Computed properties of Ba2BiNbO6 (I4/m)

This crystal was derived from Sr2BiNbO6 (I4/m; itself made from SrTiO3 by substitution) by replacing Sr by Ba.

Structure relaxed by r2SCAN in the program VASP. Also run on that structure: the hybrid HSE06@PBE (GPAW). Relaxed separately: PBEsol (VASP).

Computing times, on virtual CPUs of a shared server
Method | k-points | One run
r2SCAN (VASP) | 6×6×6 | not given
r2SCAN (GPAW) | 6×6×6 | 16 min on 8 CPUs
PBEsol (VASP) | 6×6×6 | not given
TPSS (VASP) | 6×6×6 | not given
HSE06@PBE (GPAW) | 3×3×3 | 2.1 min on 4 CPUs
One run is the wall time to compute the 10-atom cell from scratch, at fixed geometry with those k-points, plus any analysis of its bands, orbitals and charges, which differs between methods.

The HSE06@PBE k-mesh misses a band edge, which was reached by a step of 0.36 eV along the r2SCAN bands. Spin-orbit coupling is left out of the properties listed below, though the crystal holds Bi.

The crystal is tetragonal (I4/m). Its primitive cell in extended XYZ format, in Å:
10
Lattice="-3.0141 3.0141 4.3385 3.0141 -3.0141 4.3385 3.0141 3.0141 -4.3385" pbc="T T T"
O -1.345 1.918 4.339
O 1.096 1.669 0
O 1.918 1.345 4.339
O 4.359 1.096 0
O 0 0 6.678
O 0 0 1.999
Ba 0 3.014 2.169
Ba 3.014 0 2.169
Nb 0 0 0
Bi 0 0 4.339

At 0 K, the machine-learned potential MACE-MPA-0 finds it unstable, with imaginary vibration at the zone centre (down to 44i cm⁻¹).

Band gap (eV): r2SCAN gives 2.55, HSE06@PBE gives 3.56, PBEsol gives 2.19
Formation energy (eV/atom): r2SCAN gives −2.746, PBEsol gives −2.600
Volume per atom (Å³): r2SCAN gives 15.77, PBEsol gives 15.46
Harmonic-mean electron mass (m_e): r2SCAN gives 0.612, PBEsol gives 0.562
Harmonic-mean hole mass (m_e): r2SCAN gives 0.39, PBEsol gives 0.39

In r2SCAN the gap is direct; the valence edge is mainly O p and Bi s; the conduction edge is mainly Nb d.